Relaxed structures: GeTe

Hydrostatic pressure was applied to GeTe. The atoms and the lattice relaxed at each pressure.

GeTe (R3m), at 1.5 GPa, relaxed in PBEsol (VASP):
{"group": "R3m", "cell": {"a": 4.131, "c": 10.304}, "sites": [["Ge", "3a", 0, 0, 0.0006], ["Te", "3a", 0, 0, 0.5204]]}

GeTe (R3m), at 1.5 GPa, relaxed in LDA (GPAW):
{"group": "R3m", "cell": {"a": 4.095, "c": 10.195}, "sites": [["Ge", "3a", 0, 0, 0.001], ["Te", "3a", 0, 0, 0.52]]}

GeTe (R3m), at 1.5 GPa, relaxed in r2SCAN (GPAW):
{"group": "R3m", "cell": {"a": 4.149, "c": 10.666}, "sites": [["Ge", "3a", 0, 0, 0.0046], ["Te", "3a", 0, 0, 0.4744]]}

GeTe (R3m), at 3 GPa, relaxed in PBEsol (VASP):
{"group": "R3m", "cell": {"a": 4.103, "c": 10.18}, "sites": [["Ge", "3a", 0, 0, 0.9979], ["Te", "3a", 0, 0, 0.4811]]}

GeTe (R3m), at 3 GPa, relaxed in LDA (GPAW):
{"group": "R3m", "cell": {"a": 4.068, "c": 10.082}, "sites": [["Ge", "3a", 0, 0, 0.9977], ["Te", "3a", 0, 0, 0.4813]]}

GeTe (R3m), at 4.5 GPa, relaxed in PBEsol (VASP):
{"group": "R3m", "cell": {"a": 4.077, "c": 10.077}, "sites": [["Ge", "3a", 0, 0, 0.0033], ["Te", "3a", 0, 0, 0.5177]]}

GeTe (R3m), at 4.5 GPa, relaxed in LDA (GPAW):
{"group": "R3m", "cell": {"a": 4.043, "c": 9.989}, "sites": [["Ge", "3a", 0, 0, 0.0034], ["Te", "3a", 0, 0, 0.5176]]}
